Crystal record: ZrCo3P2 (P6/mmm)

This crystal was modelled from HfCo3B2 (P6/mmm) by replacing B by P, then replacing Hf by Zr.

Method
The geometry is from PBE (VASP, 500 eV cutoff) under symmetry constraints. Single-point runs followed with r2SCAN (VASP). Values from the machine-learned potential PET-OMat-S follow a separate relaxation.

Computing times, on virtual CPUs of a shared server
Method | k-points | One run
PBE (VASP) | 9×9×11 | 3 min on 1 CPU
r2SCAN (VASP) | 9×9×11 | 5.2 min on 4 CPUs
PET-OMat-S | n/a | under 1 s on 1 CPU
One run is the wall time to compute the 6-atom cell from scratch, at fixed geometry with those k-points, plus any analysis of its bands, orbitals and charges, which differs between methods.

The density of states is a broadened average over interpolated bands, and can be 20% or more from the value at the Fermi level itself. The formation energy's elemental references include orthorhombic P. The spins were started parallel, and another order may lie lower.

Structure
The crystal is hexagonal (P6/mmm). Its primitive cell in JSON:
{"lattice_angstrom": [[5.0127, 0.0, 0.0], [-2.5063, 4.3411, 0.0], [0.0, 0.0, 3.4403]], "species": ["P", "P", "Co", "Co", "Co", "Zr"], "fractional": [[0.6667, 0.3333, 0.0], [0.3333, 0.6667, 0.0], [0.5, 0.5, 0.5], [0.5, 0.0, 0.5], [0.0, 0.5, 0.5], [0.0, 0.0, 0.0]]}

Stability
At 0 K, PET-OMat-S finds no imaginary vibration in a supercell of 48 atoms.

Properties
Formation energy (eV/atom): PBE gives −0.729, PET-OMat-S gives −0.716
Spin moment per atom (μB): PBE gives 0.19, r2SCAN gives 0.24
Volume per atom (Å³): PBE gives 12.48, PET-OMat-S gives 12.49
Bulk modulus (GPa): PET-OMat-S gives 198
Density of states at E_F (states/eV per atom): PBE gives 0.88, r2SCAN gives 0.69

It has no band gap in PBE, and the states at the Fermi level are mainly Co d. With 11×11×14 k-points in place of 9×9×11, PBE gives a spin moment per atom of 0.16 μB.